Crystal record: Fe2Pt2PdNi3 (Pmm2)

The starting structure is that of Ni3Fe (Pm-3m), with 1/3 of the Ni replaced by Pt and 1/6 of the Ni replaced by Pd in one ordered arrangement.

Method
The geometry is from PBEsol (VASP, 450 eV cutoff) under symmetry constraints. Single-point runs followed with r2SCAN (VASP). Values from the machine-learned potential PET-OMat-S follow a separate relaxation.

Computing times, on virtual CPUs of a shared server
Method | k-points | One run
PBEsol (VASP) | 11×11×6 | 3.7 min on 8 CPUs
r2SCAN (VASP) | 11×11×6 | 10 min on 16 CPUs
PET-OMat-S | n/a | under 1 s on 1 CPU
One run is the wall time to compute the 8-atom cell from scratch, at fixed geometry with those k-points, plus any analysis of its bands, orbitals and charges, which differs between methods.

The spins were started parallel, and another order may lie lower.

Properties
Formation energy (eV/atom): PBEsol gives −0.121, PET-OMat-S gives −0.146
Spin moment per atom (μB): PBEsol gives 1.16, r2SCAN gives 1.28
Volume per atom (Å³): PBEsol gives 12.51, PET-OMat-S gives 13.00
Bulk modulus (GPa): PET-OMat-S gives 114

It has no band gap in PBEsol, and the states at the Fermi level are mainly Ni d and Fe d. The force field EAM disagrees on the bulk modulus, giving 183 GPa.

Stability
At 0 K, PET-OMat-S finds no imaginary vibration in a supercell of 32 atoms.

Structure
{"space_group": "Pmm2 (No. 25)", "abc_angstrom": [3.63, 3.708, 7.435], "angles": [90, 90, 90], "sites": [["Fe", "1a", 0, 0, 0.9997], ["Fe", "1a", 0, 0, 0.5007], ["Ni", "1b", 0, 0.5, 0.2596], ["Ni", "1b", 0, 0.5, 0.7407], ["Ni", "1d", 0.5, 0.5, 0.5002], ["Pd", "1c", 0.5, 0, 0.7389], ["Pt", "1d", 0.5, 0.5, 0.9986], ["Pt", "1c", 0.5, 0, 0.2616]]}